Relaxed structures: La5YAs6

In La5YAs6, every Y atom was replaced by Sm, Er or Lu. Each began in the structure of La5YAs6, and the atoms and the lattice relaxed within its symmetry.

La5YAs6 (C2/m), relaxed in PBEsol (VASP):
{"group": "C2/m", "cell": {"a": 7.413, "b": 12.841, "c": 7.413, "beta": 109.48}, "sites": [["As", "4i", 0.244, 0.5, 0.2535], ["As", "8j", 0.2448, 0.3368, 0.7452], ["La", "2a", 0, 0, 0], ["La", "4g", 0, 0.3321, 0], ["La", "4h", 0, 0.1662, 0.5], ["Y", "2d", 0, 0.5, 0.5]]}

La5LuAs6 (C2/m), relaxed in PBEsol (VASP):
{"group": "C2/m", "cell": {"a": 7.39, "b": 12.801, "c": 7.39, "beta": 109.5}, "sites": [["As", "4i", 0.2412, 0.5, 0.255], ["As", "8j", 0.2424, 0.3384, 0.7429], ["La", "2a", 0, 0, 0], ["La", "4g", 0, 0.3315, 0], ["La", "4h", 0, 0.1659, 0.5], ["Lu", "2d", 0, 0.5, 0.5]]}
